Relaxed structures: Nb2Si3C5

A uniaxial stress strained Nb2Si3C5 along [0001]. Positive strain is tensile. Indices refer to the conventional cell of the ordered crystal (R3m). The atoms and the rest of the lattice relaxed, so that the only stress is the imposed one.

Nb2Si3C5 (R3m), -2% uniaxial strain along [0001], relaxed in PBEsol (Quantum ESPRESSO):
{"group": "R3m", "cell": {"a": 3.186, "c": 39.797}, "sites": [["C", "3a", 0, 0, 0.0048], ["C", "3a", 0, 0, 0.1278], ["C", "3a", 0, 0, 0.3996], ["C", "3a", 0, 0, 0.5976], ["C", "3a", 0, 0, 0.8713], ["Nb", "3a", 0, 0, 0.8165], ["Nb", "3a", 0, 0, 0.9513], ["Si", "3a", 0, 0, 0.0804], ["Si", "3a", 0, 0, 0.3517], ["Si", "3a", 0, 0, 0.549]]}

Nb2Si3C5 (R3m), -1% uniaxial strain along [0001], relaxed in PBEsol (Quantum ESPRESSO):
{"group": "R3m", "cell": {"a": 3.179, "c": 40.203}, "sites": [["C", "3a", 0, 0, 0.129], ["C", "3a", 0, 0, 0.4025], ["C", "3a", 0, 0, 0.6004], ["C", "3a", 0, 0, 0.8724], ["C", "3a", 0, 0, 0.9952], ["Nb", "3a", 0, 0, 0.0484], ["Nb", "3a", 0, 0, 0.1835], ["Si", "3a", 0, 0, 0.451], ["Si", "3a", 0, 0, 0.6481], ["Si", "3a", 0, 0, 0.9196]]}

Nb2Si3C5 (R3m), +1% uniaxial strain along [0001], relaxed in PBEsol (Quantum ESPRESSO):
{"group": "R3m", "cell": {"a": 3.165, "c": 41.015}, "sites": [["C", "3a", 0, 0, 0.0049], ["C", "3a", 0, 0, 0.1273], ["C", "3a", 0, 0, 0.3996], ["C", "3a", 0, 0, 0.5973], ["C", "3a", 0, 0, 0.8704], ["Nb", "3a", 0, 0, 0.8165], ["Nb", "3a", 0, 0, 0.952], ["Si", "3a", 0, 0, 0.0805], ["Si", "3a", 0, 0, 0.3522], ["Si", "3a", 0, 0, 0.5491]]}

Nb2Si3C5 (R3m), +2% uniaxial strain along [0001], relaxed in PBEsol (Quantum ESPRESSO):
{"group": "R3m", "cell": {"a": 3.158, "c": 41.421}, "sites": [["C", "3a", 0, 0, 0.005], ["C", "3a", 0, 0, 0.1271], ["C", "3a", 0, 0, 0.3996], ["C", "3a", 0, 0, 0.5973], ["C", "3a", 0, 0, 0.8702], ["Nb", "3a", 0, 0, 0.8165], ["Nb", "3a", 0, 0, 0.9523], ["Si", "3a", 0, 0, 0.0806], ["Si", "3a", 0, 0, 0.3524], ["Si", "3a", 0, 0, 0.5491]]}

Nb2Si3C5 (R3m), +2% uniaxial strain along [0001], other dimensions held, relaxed in PBEsol (Quantum ESPRESSO):
{"group": "R3m", "cell": {"a": 3.172, "c": 41.421}, "sites": [["C", "3a", 0, 0, 0.005], ["C", "3a", 0, 0, 0.1272], ["C", "3a", 0, 0, 0.3996], ["C", "3a", 0, 0, 0.5974], ["C", "3a", 0, 0, 0.8703], ["Nb", "3a", 0, 0, 0.8164], ["Nb", "3a", 0, 0, 0.9521], ["Si", "3a", 0, 0, 0.0806], ["Si", "3a", 0, 0, 0.3523], ["Si", "3a", 0, 0, 0.5491]]}
